Crystal record: TaWInC (P-6m2)

TaWInC was modelled from TaNbInC (P-6m2) by replacing Nb by W.

The geometry is from r2SCAN (our DFT code, 500 eV cutoff) under symmetry constraints. Values from the hybrid HSE06 (our DFT code) follow a separate relaxation.

Computing times, on virtual CPUs of a shared AMD EPYC server
Method | k-points | One run
r2SCAN (our DFT code) | 14×14×3 | 79 s on 1 CPU
MS0 (VASP) | 14×14×3 | not given
r2SCAN+SOC (our DFT code) | 14×14×3 | 2.3 min on 1 CPU
HSE03 (our DFT code) | 11×11×3 | 45 s on 6 CPUs
HSE06 (our DFT code) | 11×11×3 | 45 s on 6 CPUs
One run is the wall time to compute the 8-atom cell from scratch, at fixed geometry with those k-points, plus any analysis of its bands, orbitals and charges, which differs between methods.

The formation energy's elemental references include diamond-cubic C. The resistivity is only the part that phonons cause in a perfect, ordered crystal, by the Boltzmann equation with harmonic phonons and no thermal expansion. In tests, half of 74 compounds measured 1.1 to 2 times r2SCAN's value, or 1.2 to 2.1 times PBEsol's, in part from their defects. A quarter measured more, carbides often several times as much, and a few about a third less than was computed. Spin-orbit coupling is left out, and can matter with Ta or W: in tests with Ta, W, Re, Ir and Pt, leaving it out put the resistivity 4 to 36% low. The mean over directions is the inverse of the mean conductivity, and is near a polycrystal's value. HSE06 tends to make a metal's bands too wide and its moments too large, so a GGA is often nearer to measurement.

{"space_group": "P-6m2 (No. 187)", "abc_angstrom": [3.15, 3.15, 14.076], "angles": [90, 90, 120], "sites": [["C", "2h", 0.3333, 0.6667, 0.2437], ["W", "2g", 0, 0, 0.1669], ["In", "1e", 0.6667, 0.3333, 0], ["In", "1b", 0, 0, 0.5], ["Ta", "2i", 0.6667, 0.3333, 0.3293]]}

At 0 K, r2SCAN finds no imaginary vibration in a supercell of 400 atoms.

Formation energy (eV/atom): r2SCAN gives −0.146, HSE06 gives −0.150
Volume per atom (Å³): r2SCAN gives 15.12, HSE06 gives 15.05
Resistivity from phonons at 300 K (mean over directions), in μΩ cm: r2SCAN gives 37.0
Bulk modulus (GPa): HSE06 gives 192

It has no band gap in r2SCAN, and the states at the Fermi level are mainly W d and Ta d. It has none in HSE03 or HSE06 either.